Computed properties of TiInNi2O6 (R3)

TiInNi2O6 was modelled from InNiO3 (R3c) by replacing 50% of the In by Ti in an ordered pattern.

Structure relaxed by r2SCAN in the program VASP. Relaxed separately: PBEsol (VASP) and the machine-learned potential PET-OMat-S.

Computing times, on virtual CPUs of a shared Intel Xeon server
Method | k-points | One run
r2SCAN (VASP) | 7×7×7 | not given
r2SCAN (GPAW) | 7×7×7 | 9.2 min on 8 CPUs
PBEsol (VASP) | 7×7×7 | not given
SCAN (VASP) | 7×7×7 | not given
MGGAC (VASP) | 7×7×7 | not given
PET-OMat-S | n/a | under 1 s on 1 CPU
PBEsol+DMFT (w2dynamics) | 8×8×8 | not given
One run is the wall time to compute the 10-atom cell from scratch, at fixed geometry with those k-points, plus any analysis of its bands, orbitals and charges, which differs between methods. DMFT's k-points and times are for primitive cells, which can have fewer atoms, and one run covers its bands and all the iterations of its loop.

r2SCAN tends to overstate a metal's moments. r2SCAN often misses the gap of magnetic compounds like this one. Bulk TiInNi2O6 was computed with parallel spins. At its relaxed geometry under PBEsol, one antiparallel start ends about 15 meV per magnetic atom higher, and no other order was tried.

Property | Method and value
Formation energy (eV/atom) | r2SCAN gives −1.954, PBEsol gives −1.675
Spin moment per atom (μB) | r2SCAN gives 0.30, PBEsol gives 0.30
Volume per atom (Å³) | r2SCAN gives 10.35, PBEsol gives 10.20, PET-OMat-S gives 10.84
Bulk modulus (GPa) | PET-OMat-S gives 157

It has no band gap in r2SCAN, and the states at the Fermi level are mainly Ni d and O p. The hybrid HSE06 in the program VASP has no result, as it failed a test of convergence. Dynamical mean-field theory (PBEsol+DMFT in w2dynamics; U = 8.9 eV and J = 0.93 eV on Ni d; a static U of 8 eV on O p) describes the paramagnet at 600 K. Such results depend on U and J, and some true Mott insulators stay metals. The paramagnet is a metal whose quasiparticles are damped, so its mass enhancement is rough. It has a mass enhancement of 5.3 and unscreened d moments of up to 1.4 μB.

At 0 K, PET-OMat-S finds no imaginary vibration in a supercell of 80 atoms. Its r2SCAN energy of mixing from InNiO3 and TiNiO3 in the R3c structure is +11 meV/atom.

The crystal is trigonal (R3). Its primitive cell in fractional coordinates:
a, b, c = 5.463, 5.463, 5.463 Å; α, β, γ = 55.6°, 55.6°, 55.6°
O 0.0903 0.4065 0.7226
O 0.4065 0.7226 0.0903
O 0.7226 0.0903 0.4065
O 0.2047 0.8698 0.6264
O 0.6264 0.2047 0.8698
O 0.8698 0.6264 0.2047
Ni 0.0003 0.0003 0.0003
Ni 0.4983 0.4983 0.4983
Ti 0.7967 0.7967 0.7967
In 0.2907 0.2907 0.2907